Trigonal Ir4As4Te3Se from first principles

Ir4As4Te3Se was derived from IrAsTe (P213) by replacing 25% of the Te by Se in an ordered pattern.

Structure relaxed by HSE06 in the program VASP. Relaxed separately: r2SCAN (VASP) and the machine-learned potential MACE-MPA-0.

Computing times, on virtual CPUs of a shared Intel Xeon server
Method | k-points | One run
HSE06 (VASP) | 2×2×2 | 8 min on 2 CPUs
r2SCAN (VASP) | 4×4×4 | 3 min on 1 CPU
SCAN0 (VASP) | 3×3×3 | 8.7 min on 8 CPUs
MACE-MPA-0 | n/a | under 1 s on 1 CPU
One run is the wall time to compute the 12-atom cell from scratch, at fixed geometry with those k-points, plus any analysis of its bands, orbitals and charges, which differs between methods. Semilocal runs correct the energies, forces and stresses of HSE06 (VASP) for a coarse k-mesh, and a single run's time leaves them out.

Spin-orbit coupling is left out of the properties listed below, though the crystal holds Ir and Te. Optical values are for the mean permittivity over polarisations, from direct transitions, broadened by 0.1 eV or more, and lack excitons, local fields and phonons. They have a k-mesh of their own (6×6×6), which can leave them a few per cent off. For HSE06 they come from its own bands, often on a coarser mesh. The onset of absorption is not the band gap. In tests on known crystals, it was typically 23% too low in PBEsol and 8% too low in r2SCAN, but 9% too high with the hybrid HSE06. The HSE06 k-mesh is coarse, which can put its gap about 0.1 eV off.

The crystal is trigonal (R3). Its primitive cell in fractional coordinates:
a, b, c = 6.114, 6.114, 6.114 Å; α, β, γ = 89.61°, 89.61°, 89.61°
As 0.6167 0.6167 0.6167
As 0.8787 0.3766 0.1242
As 0.1242 0.8787 0.3766
As 0.3766 0.1242 0.8787
Se 0.3826 0.3826 0.3826
Te 0.1205 0.6205 0.879
Te 0.879 0.1205 0.6205
Te 0.6205 0.879 0.1205
Ir 0.0103 0.0103 0.0103
Ir 0.4884 0.9937 0.5089
Ir 0.5089 0.4884 0.9937
Ir 0.9937 0.5089 0.4884

Method | Band gap (eV) | Formation energy (eV/atom) | Volume per atom (Å³) | Onset of strong absorption (10 per μm), in eV
HSE06 | 1.58 | −0.665 | 19.05 | 2.48
r2SCAN | 1.04 | −0.529 | 19.42 | 1.95
MACE-MPA-0 | n/a | −0.438 | 19.85 | n/a

In HSE06 the gap is indirect; the conduction edge is mainly Ir d. SCAN0 typically makes a semiconductor's gap 0.7 eV too wide. The hybrid SCAN0 in the program VASP disagrees on the band gap, giving 2.38 eV. Local-orbital vdW-DF2 in the program SIESTA disagrees on the volume per atom, giving 22.12 Å³.

At 0 K, PBEsol in the program VASP finds no imaginary vibration at the zone centre. Its HSE06 energy of mixing from IrAsTe and IrAsSe in the P213 structure is +21 meV/atom.